Relaxed structures: K2PtC2

Films of K2PtC2 with (11-20) faces were cut to different thicknesses. Each has the bulk's composition, and bare surfaces. The in-plane lattice was held at the bulk's, and all atoms relaxed.

K2PtC2 (P-3m1), relaxed in r2SCAN+rVV10:
{"group": "P-3m1", "cell": {"a": 5.08, "c": 5.192}, "sites": [["C", "2c", 0, 0, 0.378], ["K", "2d", "1/3", "2/3", 0.2807], ["Pt", "1a", 0, 0, 0]]}

The (11-20) surface of K2PtC2 (P-3m1), 5.2 Å film, relaxed in r2SCAN:
10
Lattice="5.1975 0 0 0 8.8923 0 0 0 15.6068" pbc="T T F"
K 3.521 2.221 6.187
K 1.677 6.671 6.187
Pt 0 0 7.806
C 1.965 0 7.806
C 3.232 0 7.806
Pt 0 4.446 7.8
C 1.965 4.446 7.8
C 3.232 4.446 7.8
K 1.677 2.225 9.419
K 3.521 6.667 9.419

The (11-20) surface of K2PtC2 (P-3m1), 5.2 Å film, relaxed in PBE:
10
Lattice="5.2213 0 0 0 9.0302 0 0 0 15.6068" pbc="T T F"
K 3.551 2.255 6.194
K 1.67 6.775 6.194
Pt 0 0 7.807
C 1.973 0 7.807
C 3.249 0 7.807
Pt 0 4.515 7.8
C 1.973 4.515 7.8
C 3.249 4.515 7.8
K 1.67 2.26 9.413
K 3.551 6.77 9.413

The (11-20) surface of K2PtC2 (P-3m1), 7.8 Å film, relaxed in r2SCAN:
15
Lattice="5.1975 0 0 0 8.8923 0 0 0 18.2136" pbc="T T F"
K 3.608 1.746 6.637
Pt 0 4.446 6.581
C 1.967 4.402 6.579
C 3.231 4.49 6.579
K 1.589 7.147 6.637
Pt 0 0 9.107
C 1.964 0.005 9.107
K 1.348 3.042 9.107
K 3.849 5.85 9.107
C 3.234 8.887 9.107
K 3.608 1.746 11.577
Pt 0 4.446 11.632
C 1.967 4.402 11.635
C 3.231 4.49 11.635
K 1.589 7.147 11.577

The (11-20) surface of K2PtC2 (P-3m1), 7.8 Å film, relaxed in PBE:
15
Lattice="5.2213 0 0 0 9.0302 0 0 0 18.2136" pbc="T T F"
Pt 0 4.515 6.545
C 1.974 4.474 6.549
C 3.247 4.556 6.549
K 3.634 1.792 6.611
K 1.588 7.238 6.611
Pt 0 0 9.107
C 1.971 0.005 9.107
K 1.327 3.099 9.107
K 3.894 5.931 9.107
C 3.25 9.025 9.107
K 3.634 1.792 11.602
K 1.588 7.238 11.602
Pt 0 4.515 11.669
C 1.974 4.474 11.665
C 3.247 4.556 11.665

The (11-20) surface of K2PtC2 (P-3m1), 10.4 Å film, relaxed in r2SCAN:
20
Lattice="5.1975 0 0 0 8.8923 0 0 0 20.8204" pbc="T T F"
K 3.544 1.78 6.543
K 1.653 7.113 6.543
Pt 0 4.446 6.872
C 1.967 4.403 6.871
C 3.231 4.489 6.871
Pt 0 0 8.83
C 1.965 0.009 8.848
C 3.233 8.883 8.848
K 1.39 2.976 9.332
K 3.807 5.916 9.332
K 3.807 1.47 11.488
K 1.39 7.423 11.488
Pt 0 4.446 11.99
C 3.233 4.437 11.972
C 1.965 4.455 11.972
Pt 0 0 13.948
C 3.231 0.043 13.95
C 1.967 8.849 13.95
K 1.653 2.667 14.277
K 3.544 6.226 14.277

The (11-20) surface of K2PtC2 (P-3m1), 10.4 Å film, relaxed in PBE:
20
Lattice="5.2213 0 0 0 9.0302 0 0 0 20.8204" pbc="T T F"
K 3.566 1.822 6.507
K 1.655 7.208 6.507
Pt 0 4.515 6.805
C 1.974 4.474 6.809
C 3.247 4.556 6.809
Pt 0 0 8.808
C 1.972 0.009 8.825
C 3.249 9.022 8.825
K 1.372 3.033 9.297
K 3.849 5.997 9.297
K 3.849 1.482 11.523
K 1.372 7.548 11.523
Pt 0 4.515 12.012
C 1.972 4.524 11.995
C 3.249 4.506 11.995
Pt 0 0 14.016
C 3.247 0.041 14.012
C 1.974 8.989 14.012
K 1.655 2.693 14.314
K 3.566 6.337 14.314

The (11-20) surface of K2PtC2 (P-3m1), 10.4 Å film, relaxed in r2SCAN+rVV10:
20
Lattice="5.1917 0 0 0 8.7998 0 0 0 20.8204" pbc="T T F"
K 3.537 1.748 6.555
K 1.654 7.052 6.555
Pt 0 4.4 6.908
C 1.964 4.355 6.905
C 3.228 4.445 6.905
Pt 0 0 8.84
C 1.962 0.009 8.858
C 3.23 8.791 8.858
K 1.399 2.941 9.353
K 3.792 5.858 9.353
K 3.792 1.459 11.468
K 1.399 7.341 11.468
Pt 0 4.4 11.981
C 1.962 4.409 11.962
C 3.23 4.391 11.962
Pt 0 0 13.913
C 3.228 0.045 13.916
C 1.964 8.755 13.916
K 1.654 2.652 14.266
K 3.537 6.148 14.266
